Crystal record: Hf3Zr3O2 (P1)

Hf3Zr3O2 was built from Zr3O (R-3c) by replacing 50% of the Zr by Hf in an ordered pattern.

Method
Structure relaxed by r2SCAN in the program VASP. Relaxed separately: PBEsol (VASP) and the machine-learned potential MACE-MPA-0.

Computing times, on virtual CPUs of a shared Intel Xeon server
Method | k-points | One run
r2SCAN (VASP) | 8×8×8 | not given
r2SCAN (GPAW) | 8×8×8 | 29 min on 8 CPUs
PBEsol (VASP) | 8×8×8 | not given
MS-PBEl (VASP) | 8×8×8 | not given
MACE-MPA-0 | n/a | under 1 s on 1 CPU
One run is the wall time to compute the 8-atom cell from scratch, at fixed geometry with those k-points, plus any analysis of its bands, orbitals and charges, which differs between methods.

The density of states is a broadened average over interpolated bands, and can be 20% or more from the value at the Fermi level itself.

Structure
The crystal is triclinic (P1). Its primitive cell in extended XYZ format, in Å:
8
Lattice="2.8085 1.5994 5.1273 -2.822 1.584 5.1394 -0.02 -3.2428 5.1519" pbc="T T T"
O -0.025 -0.012 7.693
O -2.803 1.583 5.155
Hf -0.903 -1.642 6.438
Hf 0.863 1.585 8.979
Hf -0.966 1.541 6.41
Zr 1.86 -0.006 6.426
Zr -1.887 -0.06 8.994
Zr 0.922 -1.612 9.01

Properties
Property | Method and value
Formation energy (eV/atom) | r2SCAN gives −1.531, PBEsol gives −1.481, MACE-MPA-0 gives −1.435
Volume per atom (Å³) | r2SCAN gives 17.49, PBEsol gives 17.05, MACE-MPA-0 gives 17.75
Bulk modulus (GPa) | MACE-MPA-0 gives 154
Density of states within 0.4 eV of E_F (states/eV per atom) | r2SCAN gives 0.46, PBEsol gives 0.53

It has no band gap in r2SCAN, and the states at the Fermi level are mainly Zr d and Hf d.

Stability
At 0 K, MACE-MPA-0 finds no imaginary vibration in a supercell of 64 atoms. Its r2SCAN energy of mixing from Zr3O and Hf3O in the R-3c structure is +3 meV/atom.